Relaxed structures: K2SeBr6

In K2SeBr6, every K atom was replaced by Rb, Ag or Cs. Each began in the structure of K2SeBr6, and the atoms and the lattice relaxed within its symmetry.

K2SeBr6 (Fm-3m), unstable to distortion according to a learned potential, relaxed in PBE (CP2K):
{"group": "Fm-3m", "cell": {"a": 10.706}, "sites": [["Br", "24e", 0, 0, 0.2443], ["K", "8c", 0.25, 0.25, 0.25], ["Se", "4a", 0, 0, 0]]}

Rb2SeBr6 (Fm-3m), relaxed in PBE (CP2K):
{"group": "Fm-3m", "cell": {"a": 10.878}, "sites": [["Br", "24e", 0, 0, 0.2411], ["Rb", "8c", 0.25, 0.25, 0.25], ["Se", "4a", 0, 0, 0]]}

Ag2SeBr6 (Fm-3m), unstable to distortion according to a learned potential, relaxed in PBEsol (our DFT code):
{"group": "Fm-3m", "cell": {"a": 9.888}, "sites": [["Ag", "8c", 0.25, 0.25, 0.25], ["Br", "24e", 0, 0, 0.2551], ["Se", "4a", 0, 0, 0]]}

Ag2SeBr6 (Fm-3m), unstable to distortion according to a learned potential, relaxed in PBE (CP2K):
{"group": "Fm-3m", "cell": {"a": 10.261}, "sites": [["Ag", "8c", 0.25, 0.25, 0.25], ["Br", "24e", 0, 0, 0.2516], ["Se", "4a", 0, 0, 0]]}

Cs2SeBr6 (Fm-3m), relaxed in PBE (CP2K):
{"group": "Fm-3m", "cell": {"a": 11.123}, "sites": [["Br", "24e", 0, 0, 0.2364], ["Cs", "8c", 0.25, 0.25, 0.25], ["Se", "4a", 0, 0, 0]]}

Rb2SeBr6 (Fm-3m), held on the lattice of K2SeBr6, relaxed in r2SCAN (our DFT code):
{"group": "Fm-3m", "cell": {"a": 10.5}, "sites": [["Br", "24e", 0, 0, 0.2457], ["Rb", "8c", 0.25, 0.25, 0.25], ["Se", "4a", 0, 0, 0]]}

Rb2SeBr6 (Fm-3m), held on the lattice of K2SeBr6, relaxed in PBE (CP2K):
{"group": "Fm-3m", "cell": {"a": 10.707}, "sites": [["Br", "24e", 0, 0, 0.2442], ["Rb", "8c", 0.25, 0.25, 0.25], ["Se", "4a", 0, 0, 0]]}
